Relaxed structures: TiNi2Sn

In TiNi2Sn, one Sn atom in 8 was replaced by Si or Sb. All runs used one cell of 32 atoms, in which the atoms and the lattice relaxed.

TiNi2Sn (Fm-3m), relaxed in r2SCAN:
{"group": "Fm-3m", "cell": {"a": 6.067}, "sites": [["Ni", "8c", 0.25, 0.25, 0.25], ["Sn", "4b", 0, 0, 0.5], ["Ti", "4a", 0, 0, 0]]}

TiNi2Sn (Fm-3m), relaxed in r2SCAN+SOC:
{"group": "Fm-3m", "cell": {"a": 6.066}, "sites": [["Ni", "8c", 0.25, 0.25, 0.25], ["Sn", "4b", 0, 0, 0.5], ["Ti", "4a", 0, 0, 0]]}

TiNi2Sn (Fm-3m), relaxed in HISS:
{"group": "Fm-3m", "cell": {"a": 6.026}, "sites": [["Ni", "8c", 0.25, 0.25, 0.25], ["Sn", "4b", 0, 0, 0.5], ["Ti", "4a", 0, 0, 0]]}

TiNi2Sn (Fm-3m), relaxed in HSE06:
{"group": "Fm-3m", "cell": {"a": 6.056}, "sites": [["Ni", "8c", 0.25, 0.25, 0.25], ["Sn", "4b", 0, 0, 0.5], ["Ti", "4a", 0, 0, 0]]}

Si substituting for Sn in TiNi2Sn (Fm-3m), 1 in 8, relaxed in r2SCAN:
{"group": "Fm-3m", "cell": {"a": 12.065}, "sites": [["Ni", "32f", 0.1142, 0.1142, 0.3858], ["Ni", "32f", 0.1261, 0.1261, 0.1261], ["Si", "4b", 0, 0, 0.5], ["Sn", "4a", 0, 0, 0], ["Sn", "24d", 0, 0.25, 0.25], ["Ti", "8c", 0.25, 0.25, 0.25], ["Ti", "24e", 0, 0, 0.2506]]}

Si substituting for Sn in TiNi2Sn (Fm-3m), 1 in 8, relaxed in PBEsol:
{"group": "Fm-3m", "cell": {"a": 12.013}, "sites": [["Ni", "32f", 0.1142, 0.1142, 0.3858], ["Ni", "32f", 0.1261, 0.1261, 0.1261], ["Si", "4b", 0, 0, 0.5], ["Sn", "4a", 0, 0, 0], ["Sn", "24d", 0, 0.25, 0.25], ["Ti", "8c", 0.25, 0.25, 0.25], ["Ti", "24e", 0, 0, 0.2501]]}

Si substituting for Sn in TiNi2Sn (Fm-3m), 1 in 8, relaxed in r2SCAN+SOC:
{"group": "Fm-3m", "cell": {"a": 12.065}, "sites": [["Ni", "32f", 0.1143, 0.1143, 0.3857], ["Ni", "32f", 0.1261, 0.1261, 0.1261], ["Si", "4b", 0, 0, 0.5], ["Sn", "4a", 0, 0, 0], ["Sn", "24d", 0, 0.25, 0.25], ["Ti", "8c", 0.25, 0.25, 0.25], ["Ti", "24e", 0, 0, 0.2506]]}

Si substituting for Sn in TiNi2Sn (Fm-3m), 1 in 8, relaxed in HISS:
{"group": "Fm-3m", "cell": {"a": 11.982}, "sites": [["Ni", "32f", 0.1159, 0.1159, 0.3841], ["Ni", "32f", 0.1259, 0.1259, 0.1259], ["Si", "4b", 0, 0, 0.5], ["Sn", "4a", 0, 0, 0], ["Sn", "24d", 0, 0.25, 0.25], ["Ti", "8c", 0.25, 0.25, 0.25], ["Ti", "24e", 0, 0, 0.2516]]}

Si substituting for Sn in TiNi2Sn (Fm-3m), 1 in 8, relaxed in HSE06:
{"group": "Fm-3m", "cell": {"a": 12.042}, "sites": [["Ni", "32f", 0.1153, 0.1153, 0.3847], ["Ni", "32f", 0.1261, 0.1261, 0.1261], ["Si", "4b", 0, 0, 0.5], ["Sn", "4a", 0, 0, 0], ["Sn", "24d", 0, 0.25, 0.25], ["Ti", "8c", 0.25, 0.25, 0.25], ["Ti", "24e", 0, 0, 0.2513]]}

Sb substituting for Sn in TiNi2Sn (Fm-3m), 1 in 8, relaxed in r2SCAN:
{"group": "Fm-3m", "cell": {"a": 12.134}, "sites": [["Ni", "32f", 0.1238, 0.1238, 0.3762], ["Ni", "32f", 0.125, 0.125, 0.125], ["Sb", "4b", 0, 0, 0.5], ["Sn", "4a", 0, 0, 0], ["Sn", "24d", 0, 0.25, 0.25], ["Ti", "8c", 0.25, 0.25, 0.25], ["Ti", "24e", 0, 0, 0.2489]]}

Sb substituting for Sn in TiNi2Sn (Fm-3m), 1 in 8, relaxed in PBEsol:
{"group": "Fm-3m", "cell": {"a": 12.079}, "sites": [["Ni", "32f", 0.1237, 0.1237, 0.3763], ["Ni", "32f", 0.125, 0.125, 0.125], ["Sb", "4b", 0, 0, 0.5], ["Sn", "4a", 0, 0, 0], ["Sn", "24d", 0, 0.25, 0.25], ["Ti", "8c", 0.25, 0.25, 0.25], ["Ti", "24e", 0, 0, 0.2489]]}

Sb substituting for Sn in TiNi2Sn (Fm-3m), 1 in 8, relaxed in r2SCAN+SOC:
{"group": "Fm-3m", "cell": {"a": 12.133}, "sites": [["Ni", "32f", 0.1239, 0.1239, 0.3761], ["Ni", "32f", 0.125, 0.125, 0.125], ["Sb", "4b", 0, 0, 0.5], ["Sn", "4a", 0, 0, 0], ["Sn", "24d", 0, 0.25, 0.25], ["Ti", "8c", 0.25, 0.25, 0.25], ["Ti", "24e", 0, 0, 0.249]]}

Sb substituting for Sn in TiNi2Sn (Fm-3m), 1 in 8, relaxed in HISS:
{"group": "Fm-3m", "cell": {"a": 12.051}, "sites": [["Ni", "32f", 0.1236, 0.1236, 0.3764], ["Ni", "32f", 0.125, 0.125, 0.125], ["Sb", "4b", 0, 0, 0.5], ["Sn", "4a", 0, 0, 0], ["Sn", "24d", 0, 0.25, 0.25], ["Ti", "8c", 0.25, 0.25, 0.25], ["Ti", "24e", 0, 0, 0.249]]}

Sb substituting for Sn in TiNi2Sn (Fm-3m), 1 in 8, relaxed in HSE06:
{"group": "Fm-3m", "cell": {"a": 12.11}, "sites": [["Ni", "32f", 0.1236, 0.1236, 0.3764], ["Ni", "32f", 0.125, 0.125, 0.125], ["Sb", "4b", 0, 0, 0.5], ["Sn", "4a", 0, 0, 0], ["Sn", "24d", 0, 0.25, 0.25], ["Ti", "8c", 0.25, 0.25, 0.25], ["Ti", "24e", 0, 0, 0.249]]}
